Relaxed structures: CaAu2Zn2Ga2

In CaAu2Zn2Ga2, one Zn atom in 8 was replaced by Al or Ag. All runs used one cell of 28 atoms, in which the atoms and the lattice relaxed.

CaAu2Zn2Ga2 (R-3m), relaxed in PBEsol (VASP):
{"group": "R-3m", "cell": {"a": 4.361, "c": 23.906}, "sites": [["Au", "6c", 0, 0, 0.2454], ["Ca", "3a", 0, 0, 0], ["Ga", "6c", 0, 0, 0.4113], ["Zn", "6c", 0, 0, 0.1352]]}

Al substituting for Zn in CaAu2Zn2Ga2 (R-3m), 1 in 8, relaxed in r2SCAN (VASP):
{"group": "R3m", "cell": {"a": 8.702, "c": 24.766}, "sites": [["Al", "3a", 0, 0, 0.3646], ["Au", "3a", 0, 0, 0.2604], ["Au", "3a", 0, 0, 0.7426], ["Au", "9b", 0.0001, 0.5001, 0.2559], ["Au", "9b", 0.1687, 0.3374, 0.0753], ["Ca", "3a", 0, 0, 0.5015], ["Ca", "9b", 0.1687, 0.3374, 0.8333], ["Ga", "3a", 0, 0, 0.0851], ["Ga", "3a", 0, 0, 0.911], ["Ga", "9b", 0.0008, 0.5004, 0.9128], ["Ga", "9b", 0.1678, 0.3356, 0.4237], ["Zn", "3a", 0, 0, 0.6359], ["Zn", "9b", 0.0009, 0.5004, 0.3634], ["Zn", "9b", 0.0055, 0.5028, 0.6352]]}

Al substituting for Zn in CaAu2Zn2Ga2 (R-3m), 1 in 8, relaxed in PBEsol (VASP):
{"group": "R3m", "cell": {"a": 8.695, "c": 24.175}, "sites": [["Al", "3a", 0, 0, 0.8648], ["Au", "3a", 0, 0, 0.2446], ["Au", "3a", 0, 0, 0.7586], ["Au", "9b", 0.1668, 0.3336, 0.0876], ["Au", "9b", 0.1688, 0.3375, 0.5767], ["Ca", "3a", 0, 0, 0.0017], ["Ca", "9b", 0.1701, 0.3403, 0.3332], ["Ga", "3a", 0, 0, 0.4081], ["Ga", "3a", 0, 0, 0.5849], ["Ga", "9b", 0.0005, 0.5002, 0.4122], ["Ga", "9b", 0.1679, 0.3358, 0.9256], ["Zn", "3a", 0, 0, 0.1358], ["Zn", "9b", 0.0021, 0.501, 0.8638], ["Zn", "9b", 0.0068, 0.5034, 0.1346]]}

Ag substituting for Zn in CaAu2Zn2Ga2 (R-3m), 1 in 8, relaxed in r2SCAN (VASP):
{"group": "R3m", "cell": {"a": 8.777, "c": 24.03}, "sites": [["Ag", "3a", 0, 0, 0.8537], ["Au", "3a", 0, 0, 0.2412], ["Au", "3a", 0, 0, 0.7317], ["Au", "9b", 0.0015, 0.5007, 0.7576], ["Au", "9b", 0.0098, 0.5049, 0.2472], ["Ca", "3a", 0, 0, 0.9975], ["Ca", "9b", 0.0256, 0.5128, 0.0004], ["Ga", "3a", 0, 0, 0.4203], ["Ga", "3a", 0, 0, 0.6098], ["Ga", "9b", 0.0027, 0.5013, 0.4138], ["Ga", "9b", 0.0049, 0.5024, 0.5817], ["Zn", "3a", 0, 0, 0.1327], ["Zn", "9b", 0.1692, 0.3383, 0.4695], ["Zn", "9b", 0.1707, 0.3414, 0.2008]]}

Ag substituting for Zn in CaAu2Zn2Ga2 (R-3m), 1 in 8, relaxed in PBEsol (VASP):
{"group": "R3m", "cell": {"a": 8.758, "c": 23.475}, "sites": [["Ag", "3a", 0, 0, 0.3569], ["Au", "3a", 0, 0, 0.2344], ["Au", "3a", 0, 0, 0.7414], ["Au", "9b", 0.0015, 0.5008, 0.2565], ["Au", "9b", 0.0106, 0.5053, 0.7503], ["Ca", "3a", 0, 0, 0.4963], ["Ca", "9b", 0.0303, 0.5152, 0.5007], ["Ga", "3a", 0, 0, 0.114], ["Ga", "3a", 0, 0, 0.9249], ["Ga", "9b", 0.0005, 0.5003, 0.9091], ["Ga", "9b", 0.0045, 0.5022, 0.0796], ["Zn", "3a", 0, 0, 0.6316], ["Zn", "9b", 0.1724, 0.3448, 0.9697], ["Zn", "9b", 0.1734, 0.3469, 0.701]]}
